Relaxed structures: ScAuAg

In ScAuAg, a fraction x of the Au atoms was replaced by Pd. Every composition used one cell of 12 atoms with 4 of these sites, and the atoms and the lattice relaxed.

ScAuAg (I4mm), relaxed in HSEsol (our DFT code):
{"group": "I4mm", "cell": {"a": 3.501, "c": 8.768}, "sites": [["Ag", "2a", 0, 0, 0.3284], ["Au", "2a", 0, 0, 0.6578], ["Sc", "2a", 0, 0, 0.0001]]}

Sc4PdAu3Ag4 (Imm2), relaxed in PBEsol (our DFT code):
{"group": "Imm2", "cell": {"a": 4.934, "b": 9.868, "c": 8.728}, "sites": [["Ag", "2a", 0, 0, 0.1709], ["Ag", "2b", 0, 0.5, 0.1717], ["Ag", "4d", 0, 0.2478, 0.6719], ["Au", "2b", 0, 0.5, 0.8421], ["Au", "4d", 0, 0.2511, 0.3411], ["Pd", "2a", 0, 0, 0.8455], ["Sc", "2a", 0, 0, 0.5021], ["Sc", "2b", 0, 0.5, 0.498], ["Sc", "4d", 0, 0.2468, 0.9993]]}

Sc4PdAu3Ag4 (Imm2), relaxed in HSEsol (our DFT code):
{"group": "Imm2", "cell": {"a": 4.925, "b": 9.853, "c": 8.772}, "sites": [["Ag", "2a", 0, 0, 0.1711], ["Ag", "2b", 0, 0.5, 0.1716], ["Ag", "4d", 0, 0.2481, 0.6718], ["Au", "2b", 0, 0.5, 0.8427], ["Au", "4d", 0, 0.2508, 0.3412], ["Pd", "2a", 0, 0, 0.8467], ["Sc", "2a", 0, 0, 0.5019], ["Sc", "2b", 0, 0.5, 0.4973], ["Sc", "4d", 0, 0.2464, 0.9988]]}

Sc2PdAuAg2 (Amm2), relaxed in r2SCAN (our DFT code):
{"group": "Amm2", "cell": {"a": 4.946, "b": 4.945, "c": 8.843}, "sites": [["Ag", "2a", 0, 0, 0.6726], ["Ag", "2b", 0.5, 0, 0.1706], ["Au", "2a", 0, 0, 0.3412], ["Pd", "2b", 0.5, 0, 0.8467], ["Sc", "2a", 0, 0, 0.998], ["Sc", "2b", 0.5, 0, 0.4983]]}

Sc2PdAuAg2 (Amm2), relaxed in PBEsol (our DFT code):
{"group": "Amm2", "cell": {"a": 4.904, "b": 4.903, "c": 8.748}, "sites": [["Ag", "2a", 0, 0, 0.3277], ["Ag", "2b", 0.5, 0, 0.8289], ["Au", "2a", 0, 0, 0.6592], ["Pd", "2b", 0.5, 0, 0.1544], ["Sc", "2a", 0, 0, 0.0016], ["Sc", "2b", 0.5, 0, 0.5007]]}

Sc2PdAuAg2 (Amm2), relaxed in BEEF-vdW (VASP):
{"group": "Amm2", "cell": {"a": 5.013, "b": 5.012, "c": 9.012}, "sites": [["Ag", "2a", 0, 0, 0.6717], ["Ag", "2b", 0.5, 0, 0.1699], ["Au", "2a", 0, 0, 0.3423], ["Pd", "2b", 0.5, 0, 0.8481], ["Sc", "2a", 0, 0, 0.9975], ["Sc", "2b", 0.5, 0, 0.4979]]}

Sc2PdAuAg2 (Amm2), relaxed in HSE06 (our DFT code):
{"group": "Amm2", "cell": {"a": 4.952, "b": 4.953, "c": 8.904}, "sites": [["Ag", "2a", 0, 0, 0.672], ["Ag", "2b", 0.5, 0, 0.1708], ["Au", "2a", 0, 0, 0.3412], ["Pd", "2b", 0.5, 0, 0.8481], ["Sc", "2a", 0, 0, 0.9974], ["Sc", "2b", 0.5, 0, 0.4979]]}

Sc2PdAuAg2 (Amm2), relaxed in HSEsol (our DFT code):
{"group": "Amm2", "cell": {"a": 4.898, "b": 4.899, "c": 8.79}, "sites": [["Ag", "2a", 0, 0, 0.6721], ["Ag", "2b", 0.5, 0, 0.1712], ["Au", "2a", 0, 0, 0.3407], ["Pd", "2b", 0.5, 0, 0.847], ["Sc", "2a", 0, 0, 0.9978], ["Sc", "2b", 0.5, 0, 0.4987]]}

Sc4Pd3AuAg4 (Imm2), relaxed in PBEsol (our DFT code):
{"group": "Imm2", "cell": {"a": 4.871, "b": 9.743, "c": 8.775}, "sites": [["Ag", "2a", 0, 0, 0.328], ["Ag", "2b", 0, 0.5, 0.3271], ["Ag", "4d", 0, 0.2479, 0.8282], ["Au", "2b", 0, 0.5, 0.6592], ["Pd", "2a", 0, 0, 0.6553], ["Pd", "4d", 0, 0.2509, 0.1548], ["Sc", "2a", 0, 0, 0.0007], ["Sc", "2b", 0, 0.5, 0.0043], ["Sc", "4d", 0, 0.2471, 0.5024]]}

Sc4Pd3AuAg4 (Imm2), relaxed in HSEsol (our DFT code):
{"group": "Imm2", "cell": {"a": 4.866, "b": 9.737, "c": 8.818}, "sites": [["Ag", "2a", 0, 0, 0.672], ["Ag", "2b", 0, 0.5, 0.6726], ["Ag", "4d", 0, 0.2482, 0.1719], ["Au", "2b", 0, 0.5, 0.3408], ["Pd", "2a", 0, 0, 0.3457], ["Pd", "4d", 0, 0.2503, 0.8464], ["Sc", "2a", 0, 0, 0.9985], ["Sc", "2b", 0, 0.5, 0.9949], ["Sc", "4d", 0, 0.2467, 0.4968]]}

ScPdAg (Fmm2), relaxed in r2SCAN (our DFT code):
{"group": "Fmm2", "cell": {"a": 4.872, "b": 4.873, "c": 8.923}, "sites": [["Ag", "4a", 0, 0, 0.6725], ["Pd", "4a", 0, 0, 0.3458], ["Sc", "4a", 0, 0, 0.9954]]}

ScPdAg (Fmm2), relaxed in PBEsol (our DFT code):
{"group": "Fmm2", "cell": {"a": 4.834, "b": 4.836, "c": 8.813}, "sites": [["Ag", "4a", 0, 0, 0.6725], ["Pd", "4a", 0, 0, 0.3449], ["Sc", "4a", 0, 0, 0.9963]]}

ScPdAg (Fmm2), relaxed in BEEF-vdW (VASP):
{"group": "Fmm2", "cell": {"a": 4.931, "b": 4.933, "c": 9.117}, "sites": [["Ag", "4a", 0, 0, 0.6717], ["Pd", "4a", 0, 0, 0.3476], ["Sc", "4a", 0, 0, 0.9944]]}

ScPdAg (Fmm2), relaxed in HSE06 (our DFT code):
{"group": "Fmm2", "cell": {"a": 4.878, "b": 4.881, "c": 9.007}, "sites": [["Ag", "4a", 0, 0, 0.6721], ["Pd", "4a", 0, 0, 0.3473], ["Sc", "4a", 0, 0, 0.9943]]}

ScPdAg (Fmm2), relaxed in HSEsol (our DFT code):
{"group": "Fmm2", "cell": {"a": 4.828, "b": 4.83, "c": 8.869}, "sites": [["Ag", "4a", 0, 0, 0.6725], ["Pd", "4a", 0, 0, 0.3461], ["Sc", "4a", 0, 0, 0.9952]]}
